Crystal record: BaHfSe3 (P63/mmc)

BaHfSe3 was modelled from BaTiSe3 (P63/mmc) by replacing Ti by Hf.

The geometry is from r2SCAN (VASP, 520 eV cutoff) under symmetry constraints. Single-point runs followed with the hybrid HSE12s (VASP). Values from PBEsol (Quantum ESPRESSO) and the machine-learned potential PET-OMat-S follow a separate relaxation.

Computing times, on virtual CPUs of a shared Intel Xeon server
Method | k-points | One run
r2SCAN (VASP) | 5×5×5 | not given
r2SCAN (GPAW) | 5×5×5 | 9.5 min on 6 CPUs
PBEsol (Quantum ESPRESSO) | 5×5×5 | not given
LAK (VASP) | 5×5×5 | not given
HSE06 (VASP) | 6×6×6 | not given
HSE12s (VASP) | 3×3×3 | not given
PET-OMat-S | n/a | under 1 s on 1 CPU
One run is the wall time to compute the 10-atom cell from scratch, at fixed geometry with those k-points, plus any analysis of its bands, orbitals and charges, which differs between methods. HSE06 (VASP) takes its exact exchange from every second k-point along each axis.

A machine-learned potential finds that this structure, once disturbed, distorts and gains at least 31 meV per atom. HSE12s is a refit of the screened hybrid HSE06, with more exact exchange of half the range.

The crystal is hexagonal, P63/mmc (No. 194), with a = 7.201 Å, c = 6.360 Å. Its sites are Hf 2a (0, 0, 0); Se 6h (0.3414, 0.1707, 1/4); Ba 2c (1/3, 2/3, 1/4).

Method | Band gap (eV) | Formation energy (eV/atom) | Volume per atom (Å³)
r2SCAN | 0.00 | −1.883 | 28.56
HSE12s | 0.25 | n/a | n/a
PBEsol | 0.00 | −1.622 | 27.08
PET-OMat-S | n/a | −1.593 | 28.90

It has no band gap in r2SCAN.

At 0 K, PET-OMat-S finds it unstable against strain.